Relaxed structures: Li6ZnO4

Biaxial strain was applied to Li6ZnO4 in the (001) plane. Positive strain is tensile. Indices refer to the conventional cell of the ordered crystal (P42/nmc). The atoms and the rest of the lattice relaxed, so that the only stress is the imposed one.

Li6ZnO4 (P42/nmc), relaxed in PBE (VASP):
{"group": "P4_2/nmc", "origin": 2, "cell": {"a": 6.569, "c": 4.68}, "sites": [["Li", "4d", 0.25, 0.25, 0.2065], ["Li", "8f", 0.0323, 0.5323, 0.75], ["O", "8g", 0.014, 0.25, 0.9679], ["Zn", "2a", 0.25, 0.75, 0.25]]}

Li6ZnO4 (P42/nmc), relaxed in RPBE (SIESTA):
{"group": "P4_2/nmc", "origin": 2, "cell": {"a": 6.706, "c": 4.785}, "sites": [["Li", "4d", 0.25, 0.25, 0.1994], ["Li", "8f", 0.0338, 0.5338, 0.75], ["O", "8g", 0.0133, 0.25, 0.9646], ["Zn", "2a", 0.25, 0.75, 0.25]]}

Li6ZnO4 (P42/nmc), +0.5% biaxial strain in the (001) plane, relaxed in PBE (VASP):
{"group": "P4_2/nmc", "origin": 2, "cell": {"a": 6.602, "c": 4.668}, "sites": [["Li", "4d", 0.25, 0.25, 0.2061], ["Li", "8f", 0.0323, 0.5323, 0.75], ["O", "8g", 0.0138, 0.25, 0.9675], ["Zn", "2a", 0.25, 0.75, 0.25]]}

Li6ZnO4 (P42/nmc), +1% biaxial strain in the (001) plane, relaxed in PBE (VASP):
{"group": "P4_2/nmc", "origin": 2, "cell": {"a": 6.635, "c": 4.657}, "sites": [["Li", "4d", 0.25, 0.25, 0.2056], ["Li", "8f", 0.0323, 0.5323, 0.75], ["O", "8g", 0.0136, 0.25, 0.9672], ["Zn", "2a", 0.25, 0.75, 0.25]]}

Li6ZnO4 (P42/nmc), +1.5% biaxial strain in the (001) plane, relaxed in PBE (VASP):
{"group": "P4_2/nmc", "origin": 2, "cell": {"a": 6.667, "c": 4.645}, "sites": [["Li", "4d", 0.25, 0.25, 0.2053], ["Li", "8f", 0.0323, 0.5323, 0.75], ["O", "8g", 0.0135, 0.25, 0.9668], ["Zn", "2a", 0.25, 0.75, 0.25]]}

Li6ZnO4 (P42/nmc), +1.5% biaxial strain in the (001) plane, relaxed in RPBE (SIESTA):
{"group": "P4_2/nmc", "origin": 2, "cell": {"a": 6.806, "c": 4.754}, "sites": [["Li", "4d", 0.25, 0.25, 0.1983], ["Li", "8f", 0.0332, 0.5332, 0.75], ["O", "8g", 0.0127, 0.25, 0.9633], ["Zn", "2a", 0.25, 0.75, 0.25]]}

Li6ZnO4 (P42/nmc), +1.5% biaxial strain in the (001) plane, other dimensions held, relaxed in PBE (VASP):
{"group": "P4_2/nmc", "origin": 2, "cell": {"a": 6.667, "c": 4.68}, "sites": [["Li", "4d", 0.25, 0.25, 0.2046], ["Li", "8f", 0.0322, 0.5322, 0.75], ["O", "8g", 0.0134, 0.25, 0.9666], ["Zn", "2a", 0.25, 0.75, 0.25]]}
